KTlLiRhF6 (F-43m)

This crystal was built from Rb2AgRhF6 (Fm-3m) by replacing Ag by Li, then replacing Rb by Tl, then replacing 50% of the Tl by K in an ordered pattern.

How was it computed?
PBEsol: plane-wave DFT (VASP), gave the structure
G0W0@PBE: many-body GW (ABINIT), at the PBEsol geometry
SevenNet-0: machine-learned potential, relaxed for itself

Computing times, on virtual CPUs of a shared AMD EPYC server
Method | k-points | One run
PBEsol (VASP) | 5×5×5 | not given
MS-B86bl (VASP) | 5×5×5 | not given
r2SCAN (VASP) | 5×5×5 | not given
DD-PBE0 (VASP) | 3×3×3 | not given
HSE06 (VASP) | 3×3×3 | not given
G0W0@PBE (ABINIT) | 2×2×2 | 18 min on 6 CPUs
QSGW (VASP) | 2×2×2 | not given
SevenNet-0 | n/a | under 1 s on 1 CPU
One run is the wall time to compute the 10-atom cell from scratch, at fixed geometry with those k-points, plus any analysis of its bands, orbitals and charges, which differs between methods. One run of DD-PBE0 (VASP) leaves out the run for its permittivity. Semilocal runs correct the energies, forces and stresses of HSE06 (VASP) for a coarse k-mesh, and a single run's time leaves them out.

The G0W0@PBE gap is rough, as its k-mesh is coarse. Spin-orbit coupling is left out of the properties listed below, though the crystal holds Tl.

Where are the atoms?
The crystal is cubic (F-43m). Its primitive cell in JSON:
{"lattice_angstrom": [[0.0, 4.0625, 4.0625], [4.0625, 0.0, 4.0625], [4.0625, 4.0625, 0.0]], "species": ["F", "F", "F", "F", "F", "F", "K", "Tl", "Rh", "Li"], "fractional": [[0.7446, 0.2554, 0.2554], [0.2554, 0.7446, 0.7446], [0.2554, 0.7446, 0.2554], [0.7446, 0.2554, 0.7446], [0.2554, 0.2554, 0.7446], [0.7446, 0.7446, 0.2554], [0.25, 0.25, 0.25], [0.75, 0.75, 0.75], [0.5, 0.5, 0.5], [0.0, 0.0, 0.0]]}

What does the calculation predict?
Band gap (eV): PBEsol gives 1.78, G0W0@PBE gives 4.89
Formation energy (eV/atom): PBEsol gives −2.185, SevenNet-0 gives −2.170
Volume per atom (Å³): PBEsol gives 13.41, SevenNet-0 gives 14.22
Mean static permittivity: PBEsol gives 12.5

In PBEsol the gap is nearly direct; the valence edge is mainly Rh d and F p; the conduction edge is mainly Rh d. QSGW tends to overestimate gaps. The self-consistent QSGW in the program VASP gives a band gap of 6.63 eV.

What is known of its stability?
At 0 K, PBEsol finds no imaginary vibration at the zone centre.